Crystal record: Co2NiPtSi8 (P2/m)

This crystal was modelled from CoNiSi4 (R-3m; itself made from NiSi2 by substitution) by replacing 50% of the Ni by Pt in an ordered pattern.

How was it computed?
PBE: plane-wave DFT (VASP), gave the structure
PET-OMat-S: machine-learned potential, relaxed for itself

Computing times, on virtual CPUs of a shared server
Method | k-points | One run
PBE (VASP) | 8×5×5 | 3.1 min on 2 CPUs
PET-OMat-S | n/a | under 1 s on 1 CPU
One run is the wall time to compute the 12-atom cell from scratch, at fixed geometry with those k-points, plus any analysis of its bands, orbitals and charges, which differs between methods.

The density of states is a broadened average over interpolated bands, and can be 20% or more from the value at the Fermi level itself. The properties listed below are for a state with no moment on Co or Ni. The k-mesh alone can make changes of about 3% in the density of states, so its trend here is hardly resolved.

What does the calculation predict?
Property | Method and value
Formation energy (eV/atom) | PBE gives −0.444, PET-OMat-S gives −0.434
Volume per atom (Å³) | PBE gives 13.78, PET-OMat-S gives 13.72
Bulk modulus (GPa) | PET-OMat-S gives 164
Density of states within 0.4 eV of E_F (states/eV per atom) | PBE gives 0.21

It has no band gap in PBE. The tight-binding model GFN1-xTB disagrees on the volume per atom, giving 14.88 Å³.

What is known of its stability?
At 0 K, PET-OMat-S finds no imaginary vibration in a supercell of 24 atoms. Its PBE energy of mixing from CoNiSi4 and CoPtSi4 in the R-3m structure is +9 meV/atom.

Where are the atoms?
data_Co2NiPtSi8
_symmetry_space_group_name_H-M 'P2/m'
_symmetry_Int_Tables_number 10
_cell_length_a 6.724
_cell_length_b 3.855
_cell_length_c 6.772
_cell_angle_alpha 90
_cell_angle_beta 109.62
_cell_angle_gamma 90
loop_
_atom_site_label
_atom_site_fract_x
_atom_site_fract_y
_atom_site_fract_z
Si1 0.1336 0.5 0.8564
Si2 0.3918 0 0.1375
Si3 0.1317 0 0.393
Si4 0.3738 0.5 0.6174
Co1 0 0.5 0.5
Co2 0.5 0 0.5
Pt1 0 0 0
Ni1 0.5 0.5 0